Relaxed structures from a DFT study of Si on Sn's site in SnO2 (P42/mnm); neutral

They can include metastable forms, forms that only their symmetry keeps from distorting, and reference structures, such as a clean host or a free molecule. Many lattices were held, and may come from another functional.

A supercell with the defect (48 O, 1 Si and 23 Sn atoms), relaxed in r2SCAN:
72
Lattice="9.5296 0 0 0 9.5296 0 0 0 9.6208" pbc="T T T"
Si 0 0 0
Sn 4.765 0 0
O 1.331 1.331 0
O 6.192 1.474 0
O 3.267 3.267 0
O 8.056 3.337 0
Sn 0 4.765 0
Sn 4.765 4.765 0
O 1.474 6.192 0
O 6.263 6.263 0
O 3.337 8.056 0
O 8.198 8.198 0
O 8.672 0.858 1.403
O 0.857 8.672 1.402
O 3.822 0.909 1.6
Sn 2.33 2.33 1.581
Sn 7.183 2.346 1.579
O 0.909 3.822 1.6
O 5.7 3.83 1.597
O 3.83 5.7 1.596
O 8.62 5.708 1.6
Sn 2.346 7.183 1.578
Sn 7.2 7.2 1.581
O 5.708 8.621 1.6
Sn 0 0 3.145
Sn 4.765 0 3.201
O 1.445 1.445 3.212
O 6.264 1.426 3.19
O 3.295 3.295 3.185
O 8.104 3.266 3.19
Sn 0 4.765 3.201
Sn 4.765 4.765 3.192
O 6.235 6.235 3.185
O 1.426 6.264 3.189
O 3.265 8.104 3.189
O 8.085 8.085 3.212
O 3.858 0.939 4.81
O 8.616 0.913 4.811
Sn 2.393 2.393 4.81
Sn 7.162 2.368 4.811
O 5.696 3.834 4.811
O 0.938 3.858 4.81
O 3.834 5.696 4.81
O 8.591 5.672 4.81
Sn 7.136 7.136 4.81
Sn 2.368 7.162 4.81
O 0.913 8.616 4.81
O 5.672 8.591 4.81
Sn 4.765 0 6.42
O 1.445 1.445 6.409
O 6.264 1.426 6.432
O 3.295 3.295 6.436
O 8.104 3.265 6.432
Sn 0 4.765 6.42
Sn 4.765 4.765 6.428
O 6.235 6.235 6.436
O 1.426 6.264 6.431
O 3.266 8.104 6.431
O 8.085 8.085 6.409
Sn 0 0 6.475
O 3.822 0.909 8.02
Sn 2.33 2.33 8.04
Sn 7.183 2.346 8.042
O 0.909 3.822 8.021
O 5.7 3.83 8.025
O 3.83 5.7 8.024
O 8.621 5.708 8.02
Sn 2.346 7.183 8.042
Sn 7.2 7.2 8.04
O 5.708 8.62 8.021
O 8.672 0.857 8.219
O 0.858 8.672 8.218

A supercell with the defect (128 O, 1 Si and 63 Sn atoms), relaxed in r2SCAN:
192
Lattice="-9.5296 -9.5296 0 9.5296 -9.5296 0 0 -9.5296 12.8278" pbc="T T T"
O -1.475 -15.717 0
Sn -0.002 -14.285 0
O -3.304 -12.834 0
O 1.456 -12.833 0
O -6.188 -11.004 0
O -1.456 -10.985 0
O 3.303 -10.985 0
Sn -4.755 -9.532 0
Sn 0 -9.53 0
Sn 4.755 -9.527 0
O -8.193 -8.194 0
O -3.303 -8.074 0
O 1.456 -8.074 0
O 6.188 -8.055 0
O -6.255 -6.255 0
O -1.456 -6.226 0
O 3.304 -6.226 0
Sn -4.765 -4.765 0
Sn 0.002 -4.775 0
Sn 4.765 -4.765 0
O -3.274 -3.274 0
O 1.475 -3.342 0
O -1.336 -1.336 0
Si 0 0 0
O -0.859 -18.2 1.385
O -8.67 -10.389 1.386
Sn -2.35 -16.708 1.573
Sn 2.334 -16.725 1.575
O -3.829 -15.23 1.603
O 0.917 -15.229 1.593
O -5.7 -13.359 1.603
O -0.918 -13.36 1.609
O 3.84 -13.369 1.594
Sn -7.179 -11.88 1.574
Sn -2.381 -11.911 1.606
Sn 2.38 -11.909 1.606
Sn 7.196 -11.864 1.575
O 0.923 -10.453 1.611
O -3.831 -10.448 1.609
O 5.699 -10.447 1.593
O -5.699 -8.613 1.593
O -0.923 -8.606 1.611
O 3.831 -8.612 1.609
Sn -2.38 -7.15 1.605
Sn 2.381 -7.149 1.606
O -3.84 -5.69 1.594
O 0.917 -5.699 1.609
O -0.917 -3.83 1.593
Sn 0 -19.059 3.103
O -3.267 -17.634 3.179
O 1.444 -17.615 3.193
O -1.425 -15.791 3.179
O 3.296 -15.763 3.18
Sn -4.765 -14.294 3.191
Sn 0.005 -14.299 3.202
Sn 4.765 -14.294 3.202
O -8.104 -12.797 3.179
O -3.305 -12.835 3.209
O 1.46 -12.839 3.21
O 6.234 -12.826 3.18
O -6.262 -10.955 3.179
O -1.456 -10.985 3.215
O 3.309 -10.989 3.211
O 8.085 -10.973 3.193
Sn -4.769 -9.525 3.202
Sn 0 -9.529 3.225
Sn 4.769 -9.534 3.202
O -3.309 -8.07 3.21
O 1.456 -8.074 3.215
O -1.46 -6.22 3.21
O 3.305 -6.224 3.209
Sn -0.005 -4.76 3.202
O 0.918 -19.978 4.753
O -0.918 -18.14 4.753
O 3.84 -18.131 4.808
Sn -2.375 -16.685 4.793
Sn 2.388 -16.671 4.796
O -3.835 -15.224 4.798
O 0.928 -15.219 4.808
O 5.689 -15.219 4.811
O -5.694 -13.364 4.798
O -0.929 -13.379 4.807
O 3.841 -13.37 4.811
O 8.602 -13.37 4.808
Sn -7.155 -11.904 4.793
Sn -2.381 -11.911 4.816
Sn 2.381 -11.91 4.818
Sn 7.142 -11.917 4.796
O -3.849 -10.459 4.807
O 0.923 -10.453 4.835
O 5.689 -10.458 4.808
O -0.923 -8.606 4.835
O 3.85 -8.6 4.807
Sn -2.381 -7.149 4.818
Sn 2.381 -7.148 4.816
O 0.929 -5.68 4.807
O -1.459 -20.519 6.399
Sn 0 -19.059 6.369
O -3.302 -17.606 6.403
O 1.459 -17.6 6.399
O -6.221 -15.75 6.416
O -1.453 -15.757 6.403
O 3.308 -15.75 6.412
Sn -4.765 -14.294 6.406
Sn 0 -14.294 6.414
Sn 4.765 -14.294 6.422
O -8.076 -12.832 6.403
O -3.308 -12.838 6.416
O 1.453 -12.832 6.425
O 6.221 -12.838 6.411
O -6.227 -10.983 6.403
O -1.459 -10.989 6.429
O 3.302 -10.983 6.425
Sn -4.765 -9.53 6.414
Sn 4.765 -9.53 6.414
O -3.302 -8.076 6.425
O 1.459 -8.07 6.429
O -1.453 -6.227 6.425
Sn 0 -4.765 6.414
Sn 0 -9.529 6.458
O -0.929 -22.909 8.021
Sn -2.381 -21.441 8.012
Sn 2.381 -21.44 8.01
O -3.85 -19.989 8.021
O 0.923 -19.982 7.992
O -5.689 -18.131 8.02
O -0.923 -18.136 7.992
O 3.849 -18.13 8.021
Sn -7.142 -16.671 8.032
Sn -2.381 -16.678 8.009
Sn 2.381 -16.678 8.012
Sn 7.155 -16.685 8.034
O -8.602 -15.219 8.02
O -3.841 -15.219 8.017
O 0.929 -15.21 8.021
O 5.694 -15.224 8.03
O -5.689 -13.37 8.017
O -0.928 -13.37 8.02
O 3.835 -13.364 8.03
Sn -2.388 -11.917 8.032
Sn 2.375 -11.904 8.035
O -3.84 -10.458 8.02
O 0.918 -10.448 8.075
O -0.918 -8.611 8.075
Sn 0.005 -23.828 9.626
O -3.305 -22.365 9.619
O 1.46 -22.368 9.617
O -1.456 -20.515 9.612
O 3.309 -20.519 9.617
Sn -4.769 -19.054 9.626
Sn 0 -19.059 9.603
Sn 4.769 -19.064 9.626
O -8.085 -17.615 9.635
O -3.309 -17.6 9.617
O 1.456 -17.603 9.613
O 6.262 -17.634 9.649
O -6.234 -15.763 9.648
O -1.46 -15.75 9.617
O 3.305 -15.753 9.619
O 8.104 -15.791 9.649
Sn -4.765 -14.294 9.626
Sn -0.005 -14.29 9.626
Sn 4.765 -14.294 9.637
O -3.296 -12.826 9.648
O 1.425 -12.797 9.649
O -1.444 -10.974 9.635
O 3.267 -10.955 9.649
Sn 0 -9.53 9.724
O 0.917 -24.758 11.235
O -0.917 -22.89 11.219
O 3.84 -22.899 11.234
Sn -2.381 -21.44 11.221
Sn 2.38 -21.439 11.222
O -3.831 -19.977 11.219
O 0.923 -19.983 11.217
O 5.699 -19.976 11.235
O -5.699 -18.142 11.235
O -0.923 -18.136 11.216
O 3.831 -18.141 11.219
Sn -2.38 -16.68 11.222
Sn 2.381 -16.678 11.221
O -3.84 -15.22 11.234
O 0.918 -15.228 11.219
O 5.7 -15.23 11.225
O -0.917 -13.36 11.235
O 3.829 -13.359 11.225
Sn -7.196 -16.725 11.253
Sn 7.179 -16.709 11.254
Sn -2.334 -11.863 11.253
Sn 2.35 -11.88 11.254
O 8.67 -18.2 11.442
O 0.859 -10.389 11.442

A supercell with the defect (48 O, 1 Si and 23 Sn atoms), relaxed in HSE06:
72
Lattice="9.5124 0 0 0 9.5124 0 0 0 9.5805" pbc="T T T"
Si 0 0 0
Sn 4.756 0 0
O 1.331 1.331 0
O 6.184 1.471 0
O 3.258 3.258 0
O 8.042 3.329 0
Sn 0 4.756 0
Sn 4.756 4.756 0
O 1.471 6.184 0
O 6.254 6.254 0
O 3.329 8.042 0
O 8.181 8.181 0
O 8.657 0.856 1.399
O 0.855 8.657 1.399
O 3.816 0.906 1.594
Sn 2.325 2.325 1.574
Sn 7.17 2.342 1.572
O 0.906 3.816 1.594
O 5.688 3.825 1.589
O 3.825 5.688 1.589
O 8.606 5.696 1.594
Sn 2.342 7.17 1.572
Sn 7.187 7.187 1.574
O 5.697 8.606 1.594
Sn 0 0 3.132
Sn 4.756 0 3.188
O 1.442 1.442 3.198
O 6.252 1.426 3.176
O 3.288 3.288 3.172
O 8.086 3.26 3.176
Sn 0 4.756 3.188
Sn 4.756 4.756 3.179
O 6.225 6.225 3.172
O 1.426 6.252 3.176
O 3.26 8.086 3.176
O 8.07 8.07 3.198
O 3.85 0.934 4.79
O 8.601 0.911 4.79
Sn 2.389 2.389 4.79
Sn 7.149 2.364 4.79
O 5.685 3.828 4.79
O 0.934 3.85 4.79
O 3.828 5.685 4.79
O 8.578 5.662 4.79
Sn 2.364 7.149 4.79
Sn 7.123 7.123 4.79
O 0.911 8.601 4.79
O 5.662 8.578 4.79
Sn 0 0 6.448
Sn 4.756 0 6.393
O 1.442 1.442 6.383
O 6.252 1.426 6.405
O 3.288 3.287 6.408
O 8.086 3.26 6.405
Sn 0 4.756 6.393
Sn 4.756 4.756 6.401
O 6.225 6.225 6.408
O 1.426 6.252 6.404
O 3.26 8.086 6.404
O 8.07 8.07 6.383
O 3.816 0.906 7.986
Sn 2.325 2.325 8.006
Sn 7.17 2.342 8.009
O 0.907 3.816 7.987
O 5.688 3.825 7.992
O 3.825 5.688 7.991
O 8.606 5.697 7.986
Sn 2.342 7.17 8.008
Sn 7.187 7.187 8.006
O 5.696 8.606 7.987
O 8.657 0.855 8.182
O 0.856 8.657 8.181

A supercell with the defect (48 O, 1 Si and 23 Sn atoms), relaxed in PBEsol:
72
Lattice="9.5435 0 0 0 9.5435 0 0 0 9.6478" pbc="T T T"
Si 0 0 0
Sn 4.772 0 0
O 1.334 1.334 0
O 6.2 1.481 0
O 3.269 3.269 0
O 8.063 3.343 0
Sn 0 4.772 0
Sn 4.772 4.772 0
O 1.481 6.2 0
O 6.275 6.275 0
O 3.343 8.063 0
O 8.209 8.21 0
O 8.686 0.857 1.406
O 0.857 8.687 1.404
O 3.828 0.908 1.605
Sn 2.332 2.332 1.584
Sn 7.195 2.349 1.584
O 0.907 3.828 1.605
O 5.707 3.837 1.601
O 3.837 5.707 1.601
O 8.636 5.715 1.605
Sn 2.349 7.195 1.583
Sn 7.212 7.212 1.584
O 5.715 8.636 1.605
Sn 0 0 3.154
Sn 4.772 0 3.21
O 1.448 1.448 3.221
O 6.277 1.428 3.199
O 3.297 3.297 3.192
O 8.116 3.267 3.199
Sn 0 4.772 3.21
Sn 4.772 4.772 3.201
O 6.246 6.246 3.192
O 1.428 6.276 3.198
O 3.267 8.116 3.198
O 8.095 8.095 3.221
O 3.867 0.94 4.824
O 8.631 0.912 4.824
Sn 2.399 2.399 4.824
Sn 7.172 2.371 4.824
O 5.702 3.841 4.824
O 0.94 3.867 4.824
O 3.841 5.702 4.824
O 8.604 5.676 4.824
Sn 7.145 7.145 4.824
Sn 2.371 7.172 4.824
O 0.912 8.631 4.823
O 5.676 8.604 4.824
Sn 4.772 0 6.438
O 1.448 1.448 6.426
O 6.277 1.428 6.449
O 8.116 3.267 6.45
Sn 0 4.772 6.438
Sn 4.772 4.772 6.447
O 1.428 6.276 6.449
O 3.267 8.116 6.449
O 8.095 8.095 6.426
Sn 0 0 6.494
O 3.297 3.297 6.456
O 6.246 6.246 6.456
O 3.828 0.907 8.043
O 0.908 3.828 8.043
O 5.707 3.837 8.047
O 3.837 5.707 8.047
O 8.636 5.715 8.043
O 5.715 8.636 8.043
Sn 2.332 2.332 8.063
Sn 7.195 2.349 8.065
Sn 2.349 7.195 8.064
Sn 7.212 7.212 8.063
O 8.687 0.857 8.243
O 0.857 8.686 8.242
